Relaxed structures: GaAl2N3

In GaAl2N3, every Al atom was replaced by Sc, Y or In. Each began in the structure of GaAl2N3, and the atoms and the lattice relaxed within its symmetry.

GaSc2N3 (P3m1), relaxed in PBEsol (VASP):
{"group": "P3m1", "cell": {"a": 3.345, "c": 8.234}, "sites": [["Ga", "1a", 0, 0, 0.0027], ["N", "1a", 0, 0, 0.2392], ["N", "1b", "1/3", "2/3", 0.5822], ["N", "1c", "2/3", "1/3", 0.9279], ["Sc", "1b", "1/3", "2/3", 0.3265], ["Sc", "1c", "2/3", "1/3", 0.6716]]}

GaIn2N3 (P3m1), relaxed in PBEsol (VASP):
{"group": "P3m1", "cell": {"a": 3.41, "c": 8.411}, "sites": [["Ga", "1a", 0, 0, 0.0028], ["In", "1b", "1/3", "2/3", 0.3255], ["In", "1c", "2/3", "1/3", 0.6759], ["N", "1a", 0, 0, 0.2314], ["N", "1b", "1/3", "2/3", 0.5802], ["N", "1c", "2/3", "1/3", 0.9341]]}
